Relaxed structures: InGaS3

One point defect at a time was put into InGaS3: In-on-Ga antisite; Ga-on-In antisite; Li interstitial. The perfect cell has 30 atoms. Its lattice was held, and the atoms relaxed.

A neutral In-on-Ga antisite in InGaS3 (R32), 30-atom cell, relaxed in PBEsol (GPAW):
30
Lattice="-3.1846 5.5158 0 6.3691 0 0 0 0 -17.0472" pbc="T T T"
In 0 3.677 -16.047
In 0 0 -15.19
S 1.066 2.051 -14.175
S -1.942 3.568 -14.175
S 0.876 5.413 -14.175
Ga 3.185 1.839 -13.07
In 0 3.677 -12.37
S 2.269 0.275 -11.326
S 4.996 1.828 -11.326
S 2.288 3.413 -11.326
In 0 0 -10.263
Ga 3.185 1.839 -9.565
S 4.358 0.002 -8.503
S 1.008 1.741 -8.503
S 4.188 3.773 -8.503
Ga 0 3.677 -7.449
In 0 0 -6.718
S -0.9 2.117 -5.691
S 1.801 3.678 -5.691
S -0.901 5.236 -5.691
In 3.185 1.839 -4.665
Ga 0 3.677 -3.915
S 4.203 0.103 -2.888
S 1.172 1.824 -2.888
S 4.178 3.589 -2.888
Ga 0 0 -1.795
In 3.185 1.839 -1.128
S -0.916 1.596 -0.071
S 2.261 3.925 -0.071
S -1.345 5.511 -0.071

A neutral Ga-on-In antisite in InGaS3 (R32), 30-atom cell, relaxed in PBEsol (GPAW):
30
Lattice="-3.1846 5.5158 0 6.3691 0 0 0 0 -17.0472" pbc="T T T"
S 1.806 0.003 -17.029
S 5.464 1.562 -17.029
S 2.284 3.951 -17.029
In 0 3.677 -15.964
Ga 0 0 -15.245
S 1.002 1.95 -14.168
S -1.997 3.673 -14.168
S 0.995 5.408 -14.168
Ga 3.185 1.839 -13.115
In 0 3.677 -12.338
S 2.17 0.281 -11.326
S 5.041 1.739 -11.326
S 2.343 3.496 -11.326
Ga 0 0 -10.26
Ga 3.185 1.839 -9.632
S 0.969 1.704 -8.591
S -2.193 3.824 -8.591
S 1.224 5.503 -8.591
Ga 0 3.677 -7.522
In 0 0 -6.756
S -0.917 2.123 -5.723
S 1.804 3.66 -5.723
S -0.887 5.248 -5.723
In 3.185 1.839 -4.629
Ga 0 3.677 -3.948
S 4.19 0.095 -2.848
S 1.172 1.84 -2.848
S 4.192 3.581 -2.848
Ga 0 0 -1.759
In 3.185 1.839 -1.055

A neutral Li interstitial in InGaS3 (R32), 30-atom cell, relaxed in PBEsol (GPAW):
31
Lattice="-3.1846 5.5158 0 6.3691 0 0 0 0 -17.0472" pbc="T T T"
S 1.879 0.079 -17.013
S 5.361 1.588 -17.013
S 2.314 3.849 -17.013
In 0 3.677 -16.01
Li 3.185 1.839 -15.594
Ga 0 0 -15.273
S 1.046 1.922 -14.201
S -2.043 3.648 -14.201
S 0.997 5.461 -14.201
Ga 3.185 1.839 -12.86
In 0 3.677 -12.479
S 2.295 0.209 -11.29
S 5.041 1.883 -11.29
S 2.218 3.424 -11.29
In 0 0 -10.266
Ga 3.185 1.839 -9.52
S 4.364 0.006 -8.496
S 1.007 1.734 -8.496
S 4.182 3.776 -8.496
Ga 0 3.677 -7.475
In 0 0 -6.718
S -0.896 2.124 -5.706
S 1.793 3.678 -5.706
S -0.898 5.23 -5.706
In 3.185 1.839 -4.741
Ga 0 3.677 -3.932
S 4.268 0.077 -2.941
S 1.117 1.781 -2.941
S 4.169 3.658 -2.941
Ga 0 0 -1.689
In 3.185 1.839 -1.392
